Computed properties of Ti3CrCN3 (Pm)

This crystal was modelled from W3CrCN3 (Pm; itself made from WN by substitution) by replacing W by Ti.

Method
VASP relaxed the cell in PBEsol, with PBE PAW potentials (C, N, Ti_sv, Cr_pv), a 520 eV cutoff, Gaussian smearing of 0.1 eV. That geometry also served for LAK (VASP). A copy was also relaxed with the machine-learned potential PET-OMat-S.

Computing times, on virtual CPUs of a shared server
Method | k-points | One run
PBEsol (VASP) | 7×12×7 | 3.4 min on 6 CPUs
LAK (VASP) | 7×12×7 | 11 min on 6 CPUs
PET-OMat-S | n/a | under 1 s on 1 CPU
One run is the wall time to compute the 8-atom cell from scratch, at fixed geometry with those k-points, plus any analysis of its bands, orbitals and charges, which differs between methods.

The formation energy's elemental references include diamond-cubic C. The density of states is a broadened average over interpolated bands, and can be 20% or more from the value at the Fermi level itself. The spins were started parallel, and another order may lie lower.

Structure
The crystal is monoclinic (Pm). Its primitive cell in fractional coordinates:
a, b, c = 5.586, 2.827, 5.593 Å; α, β, γ = 90°, 123.05°, 90°
C 0.914 0 0.0676
N 0.6643 0.5 0.3377
N 0.4269 0 0.5913
N 0.1613 0.5 0.835
Cr 0.7503 0.5 0.7512
Ti 0.5077 0 0.9915
Ti 0.2521 0.5 0.2484
Ti 0.9901 0 0.5106

Properties
Property | Method and value
Formation energy (eV/atom) | PBEsol gives −1.118, PET-OMat-S gives −1.019
Spin moment per atom (μB) | PBEsol gives 0.09, LAK gives 0.13
Volume per atom (Å³) | PBEsol gives 9.25, PET-OMat-S gives 9.42
Bulk modulus (GPa) | PET-OMat-S gives 260
Density of states at E_F (states/eV per atom) | PBEsol gives 0.59, LAK gives 0.31

It has no band gap in PBEsol, and the states at the Fermi level are mainly Ti d and Cr d.

Stability
At 0 K, PET-OMat-S finds no imaginary vibration in a supercell of 16 atoms.